Computed properties of Sc4RhCu3 (P4/mmm)

This crystal was modelled from Sc4CoCu3 (P4/mmm) by replacing Co by Rh.

We optimised the atoms and lattice with plane-wave r2SCAN in our DFT code, keeping the symmetry. We then ran PBEsol+SOC (VASP) on the result. For comparison we relaxed it with the hybrid HSE06 (our DFT code) and PBEsol (our DFT code).

Computing times, on virtual CPUs of a shared AMD EPYC server
Method | k-points | One run
r2SCAN (our DFT code) | 12×12×3 | 61 s on 1 CPU
PBEsol (our DFT code) | 12×12×3 | 42 s on 1 CPU
PBEsol+SOC (VASP) | 12×12×3 | not given
HSE06 (our DFT code) | 10×10×3 | 56 s on 8 CPUs
PBEsol+DMFT (w2dynamics) | 12×12×4 | not given
One run is the wall time to compute the 8-atom cell from scratch, at fixed geometry with those k-points, plus any analysis of its bands, orbitals and charges, which differs between methods. DMFT's k-points and times are for primitive cells, which can have fewer atoms, and one run covers its bands and all the iterations of its loop.

HSE06 tends to make a metal's bands too wide and its moments too large, so a GGA is often nearer to measurement. The density of states is a broadened average over interpolated bands, and can be 20% or more from the value at the Fermi level itself.

The crystal is tetragonal (P4/mmm). Its primitive cell in extended XYZ format, in Å:
8
Lattice="-3.2309 0 0 0 -3.2309 0 0 0 12.9219" pbc="T T T"
Sc 0 0 1.6
Sc 0 0 11.322
Sc 0 0 4.837
Sc 0 0 8.084
Rh -1.615 -1.615 0
Cu -1.615 -1.615 6.461
Cu -1.615 -1.615 3.229
Cu -1.615 -1.615 9.693

At 0 K, PBEsol finds no imaginary vibration at the zone centre.

Property | r2SCAN | HSE06 | PBEsol | PBEsol+SOC
Formation energy (eV/atom) | −0.482 | −0.514 | −0.446 | n/a
Volume per atom (Å³) | 16.86 | 17.19 | 16.45 | n/a
Bulk modulus (GPa) | 106 | 100 | 109 | n/a
Density of states at E_F (states/eV per atom) | 0.68 | 0.59 | 0.73 | 0.76
Shear modulus (GPa) | 40 | n/a | 41 | n/a
Debye temperature from elasticity (K) | 340 | n/a | 344 | n/a
Highest phonon at Γ (cm⁻¹) | n/a | n/a | 268 | n/a

It has no band gap in r2SCAN. It has none in HSE06 either. The machine-learned potential MACE-MPA-0 disagrees on the highest TO phonon at Γ, giving 200 cm⁻¹. Dynamical mean-field theory (PBEsol+DMFT in w2dynamics; U = 4.5 eV and J = 0.67 eV on Rh d) describes the paramagnet at 600 K. Such results depend on U and J. The paramagnet is a Fermi liquid. It has a mass enhancement of 1.0 and no large unscreened d moment.